ScMnCo (Amm2)

The starting structure is that of ZrMnFe (Amm2), with Fe replaced by Co, and Zr replaced by Sc.

Method
VASP relaxed the atoms and the lattice in PBE, with PBE PAW potentials (Sc_sv, Mn_pv, Co), a 520 eV cutoff, Gaussian smearing of 0.1 eV and 3×6×6 k-points along the computed cell's own vectors. The spins are collinear and spin–orbit coupling is left out, so no moment has an orbital part. An atom's moment is the part within a sphere round it, so the atoms' moments needn't add up to the cell's. In a test, such moments on V to Ni lay typically 0.2 to 0.4 μB from measured ordered moments. In a test, a search of spin orders like the one below ended with antiparallel spins for three in four known antiferromagnets, and with parallel ones for seven in eight ferromagnets.

Computing times, on virtual CPUs of a shared Intel Xeon server
Method | k-points | Work | Runs | Total CPU time
PBE (VASP) | 3×6×6 | 1 cell of 12 atoms, relaxed | 8 | 38 h
A total includes any relaxation, mostly from another method's geometry, and further runs for band edges, spin states, other properties or references, whose cells and meshes can differ.

The PBE formation energy is against the pure elements, each relaxed by the same method, and has no fitted corrections. In a test on known compounds, such values lay typically 0.05 eV per atom from measured enthalpies, and over 0.18 in one case of ten. It doesn't show whether the crystal is stable against other compounds.

Structure
The crystal is orthorhombic (Amm2). Its 12-atom cell in fractional coordinates:
a, b, c = 8.248, 4.798, 4.798 Å; α, β, γ = 61.14°, 90°, 90°
Sc 0.1829 0.6682 0.6682
Sc 0.3134 0.3338 0.3338
Sc 0.6866 0.3338 0.3338
Sc 0.8171 0.6682 0.6682
Mn 0 0.1602 0.1602
Mn 0.5 0.3431 0.8277
Mn 0.5 0.8277 0.3431
Mn 0.5 0.8332 0.8332
Co 0.2491 0.0038 0.0038
Co 0.7509 0.0038 0.0038
Co 0 0.6563 0.1674
Co 0 0.1674 0.6563

Spin moments in μB, in the same order of atoms:
PBE: −0.12 −0.04 −0.04 −0.12 2.17 −0.87 −0.87 1.37 0.19 0.19 0.69 0.69

Results
Net spin moment of the 12-atom cell: PBE gives 3.05 μB
Formation energy: PBE gives −0.251 eV/atom
Volume: PBE gives 13.86 Å³ per atom

In PBE the state given has antiparallel spins that don't cancel, and no gap or one of under 0.1 eV. Its spins started with sizes of 4 μB on Mn and 2.5 μB on Co. The crystal was first relaxed from a start with parallel spins, and two other patterns of signs were then tried at that geometry. The first state is the one given. The nearest other had antiparallel spins that cancel, and lay 7 meV per atom of Co or Mn above it. So small a difference leaves the true order open. The relaxation kept the symmetry of the atoms and their starting spins. Any distortions of under 0.02 Å were then averaged out.